Crystal record: V3Mn2Ga6 (Pmmn)

The starting structure is that of Zr3Cr2Ga6 (Pmmn), with Cr replaced by Mn, and Zr replaced by V.

VASP relaxed the atoms and the lattice in PBE, with PBE PAW potentials (V_pv, Mn_pv, Ga_d), a 520 eV cutoff, Gaussian smearing of 0.1 eV and 5×3×4 k-points along the computed cell's own vectors. The spins are collinear and spin–orbit coupling is left out, so no moment has an orbital part. An atom's moment is the part within a sphere round it, so the atoms' moments needn't add up to the cell's. In a test, such moments on V to Ni lay typically 0.2 to 0.4 μB from measured ordered moments. In a test, a search of spin orders like the one below ended with antiparallel spins for three in four known antiferromagnets, and with parallel ones for seven in eight ferromagnets.

Computing times, on virtual CPUs of a shared server
Method | k-points | Work | Runs | Total CPU time
PBE (VASP) | 5×3×4 | 1 cell of 22 atoms, relaxed | 4 | 7 h
A total includes any relaxation, mostly from another method's geometry, and further runs for band edges, spin states, other properties or references, whose cells and meshes can differ.

The PBE formation energy is against the pure elements, each relaxed by the same method, and has no fitted corrections. In a test on known compounds, such values lay typically 0.05 eV per atom from measured enthalpies, and over 0.18 in one case of ten. It doesn't show whether the crystal is stable against other compounds.

The crystal is orthorhombic, Pmmn (No. 59, origin choice 1), with a = 5.153 Å, b = 8.377 Å, c = 7.361 Å. These and the sites are of the conventional cell, and the computed one has 22 atoms.

Element | Site | Position | Spin moment in PBE (μB)
V | 4e | 0, 0.2737, 0.1600 | −0.53
V | 2a | 0, 0, 0.6990 | −0.25
Mn | 4d | 1/4, 1/4, 1/2 | 2.45
Ga | 4e | 0, 0.2974, 0.7857 | −0.01
Ga | 2a | 0, 0, 0.3547 | −0.02
Ga | 2b | 0, 1/2, 0.4167 | −0.05
Ga | 4f | 0.2404, 0, 0.0112 | 0.02

Net spin moment of the 22-atom cell: PBE gives 7.06 μB
Formation energy: PBE gives −0.133 eV/atom
Volume: PBE gives 14.45 Å³ per atom

In PBE the state given has antiparallel spins that don't cancel, and no gap or one of under 0.1 eV. Its spins started with sizes of 2.5 μB on V and 4 μB on Mn. The crystal was first relaxed from a start with parallel spins, and two other patterns of signs were then tried at that geometry. The first state is the one given. The nearest other had antiparallel spins that cancel, and lay 12 meV per atom of Mn or V above it. An order that wasn't tried may lie lower. The relaxation kept the symmetry of the atoms and their starting spins. Any distortions of under 0.02 Å were then averaged out.